Al5PAs2Sb2 (Cm)

Al5PAs2Sb2 was derived from Ga5PAs2Sb2 (Cm; itself made from GaAs by substitution) by replacing Ga by Al.

Method
Structure relaxed by PBE in the program VASP. Also run on that structure: the hybrid PBEsol0 (VASP). Relaxed separately: the machine-learned potential MACE-MPA-0.

Computing times, on virtual CPUs of a shared server
Method | k-points | One run
PBE (VASP) | 6×5×6 | 3.3 min on 1 CPU
mBJ (VASP) | 6×5×6 | 18 min on 2 CPUs
PBEsol0 (VASP) | 3×3×3 | 4.3 min on 4 CPUs
MACE-MPA-0 | n/a | under 1 s on 1 CPU
One run is the wall time to compute the 10-atom cell from scratch, at fixed geometry with those k-points, plus any analysis of its bands, orbitals and charges, which differs between methods.

The PBEsol0 k-mesh misses a band edge, which was reached by a step of 0.09 eV along the PBE bands. The formation energy's elemental references include orthorhombic P.

Structure
data_Al5PAs2Sb2
_symmetry_space_group_name_H-M 'Cm'
_symmetry_Int_Tables_number 8
_cell_length_a 21.611
_cell_length_b 4.16
_cell_length_c 5.877
_cell_angle_alpha 90
_cell_angle_beta 105.77
_cell_angle_gamma 90
loop_
_atom_site_label
_atom_site_fract_x
_atom_site_fract_y
_atom_site_fract_z
P1 0.8992 0 0.6495
Al1 0.9963 0 0.9695
Al2 0.3931 0 0.4211
Al3 0.8105 0 0.8224
Al4 0.1998 0 0.174
Al5 0.6001 0 0.6116
As1 0.3023 0 0.0536
As2 0.0984 0 0.8459
Sb1 0.4954 0 0.2466
Sb2 0.7048 0 0.4558

Stability
At 0 K, MACE-MPA-0 finds no imaginary vibration in a supercell of 80 atoms.

Properties
Property | Method and value
Band gap (eV) | PBE gives 0.91, PBEsol0 gives 2.22
Formation energy (eV/atom) | PBE gives −0.351, MACE-MPA-0 gives −0.353
Volume per atom (Å³) | PBE gives 25.42, MACE-MPA-0 gives 24.99
Bulk modulus (GPa) | MACE-MPA-0 gives 68
Harmonic-mean electron mass (m_e) | PBE gives 0.365

In PBE the gap is direct; the valence edge is mainly Sb p and As p.